Computed properties of Ni8CP (P4/mmm)

Ni8CP was derived from Ni8CN (P4/mmm; itself made from Mn4N by substitution) by replacing N by P.

Method
We optimised the atoms and lattice with plane-wave PBEsol, keeping the symmetry.

Computing times, on virtual CPUs of a shared Intel Xeon (Granite Rapids) server
Method | k-points | One run
PBEsol | 9×9×5 | 3.1 min on 2 CPUs
One run is the wall time to compute the 10-atom cell from scratch, at fixed geometry with those k-points, plus any analysis of its bands, orbitals and charges, which differs between methods.

A machine-learned potential finds that this structure, once disturbed, distorts and gains at least 342 meV per atom. The density of states is a broadened average over interpolated bands, and can be 20% or more from the value at the Fermi level itself. The formation energy's elemental references include diamond-cubic C and orthorhombic P. Bulk Ni8CP was computed with parallel spins. At its relaxed geometry under PBEsol, the lower of two antiparallel starts ends within 15 meV per magnetic atom, so the true order is left open.

Structure
data_Ni8CP
_symmetry_space_group_name_H-M 'P4/mmm'
_symmetry_Int_Tables_number 123
_cell_length_a 3.888
_cell_length_b 3.888
_cell_length_c 7.663
_cell_angle_alpha 90
_cell_angle_beta 90
_cell_angle_gamma 90
loop_
_atom_site_label
_atom_site_fract_x
_atom_site_fract_y
_atom_site_fract_z
C1 0.5 0.5 0
P1 0.5 0.5 0.5
Ni1 0 0 0.2545
Ni2 0 0.5 0
Ni3 0.5 0.5 0.2292
Ni4 0 0.5 0.5

Stability
In PBEsol it is unstable against its elements.

Properties
Property | PBEsol
Formation energy (eV/atom) | 0.332
Spin moment per atom (μB) | 0.18
Volume per atom (Å³) | 11.58
Density of states at E_F (states/eV per atom) | 1.38

It has no band gap in PBEsol, and the states at the Fermi level are mainly Ni d.